Monoclinic Hf4PtZn from first principles

This crystal was built from Zr4PtZn (C2/m; itself made from CuZr2 by substitution) by replacing Zr by Hf.

Method
Quantum ESPRESSO relaxed the cell in LDA, with GBRV 1.5 ultrasoft LDA pseudopotentials, cutoffs of 45 Ry for the orbitals and 360 Ry for the density, and Gaussian smearing of 0.1 eV. A copy was also relaxed with the machine-learned potential SevenNet-0.

Computing times, on virtual CPUs of a shared server
Method | k-points | One run
LDA (Quantum ESPRESSO) | 10×10×6 | 2.7 min on 8 CPUs
SCAN (VASP) | 10×10×6 | not given
SevenNet-0 | n/a | under 1 s on 1 CPU
One run is the wall time to compute the 6-atom cell from scratch, at fixed geometry with those k-points, plus any analysis of its bands, orbitals and charges, which differs between methods.

The density of states is a broadened average over interpolated bands, and can be 20% or more from the value at the Fermi level itself.

Properties
Property | LDA | SevenNet-0
Formation energy (eV/atom) | −0.485 | −0.475
Volume per atom (Å³) | 18.32 | 19.70
Bulk modulus (GPa) | n/a | 124
Density of states at E_F (states/eV per atom) | 0.62 | n/a

It has no band gap in LDA, and the states at the Fermi level are mainly Hf d and Hf p.

Stability
At 0 K, SevenNet-0 finds no imaginary vibration in a supercell of 12 atoms.

Structure
{"space_group": "C2/m (No. 12)", "abc_angstrom": [11.223, 3.209, 6.352], "angles": [90, 106.01, 90], "sites": [["Zn", "2c", 0, 0, 0.5], ["Hf", "4i", 0.3431, 0, 0.1706], ["Hf", "4i", 0.6585, 0, 0.3307], ["Pt", "2a", 0, 0, 0]]}